Relaxed structures: Zn3CdS3Se

In Zn3CdS3Se, every Zn atom was replaced by Mg, Cu or Hg. Each began in the structure of Zn3CdS3Se, and the atoms and the lattice relaxed within its symmetry.

Zn3CdS3Se (Amm2), relaxed in LDA (CP2K):
{"group": "Amm2", "cell": {"a": 3.862, "b": 7.811, "c": 11.017}, "sites": [["Cd", "2a", 0, 0, 0.9898], ["S", "2b", 0.5, 0, 0.6263], ["S", "4d", 0, 0.2345, 0.369], ["Se", "2b", 0.5, 0, 0.1381], ["Zn", "2a", 0, 0, 0.5018], ["Zn", "4e", 0.5, 0.2413, 0.753]]}

CdHg3S3Se (Amm2), relaxed in LDA (CP2K):
{"group": "Amm2", "cell": {"a": 4.163, "b": 8.32, "c": 11.759}, "sites": [["Cd", "2a", 0, 0, 0.9941], ["Hg", "2a", 0, 0, 0.5002], ["Hg", "4e", 0.5, 0.2431, 0.7531], ["S", "2b", 0.5, 0, 0.6239], ["S", "4d", 0, 0.2493, 0.3753], ["Se", "2b", 0.5, 0, 0.125]]}
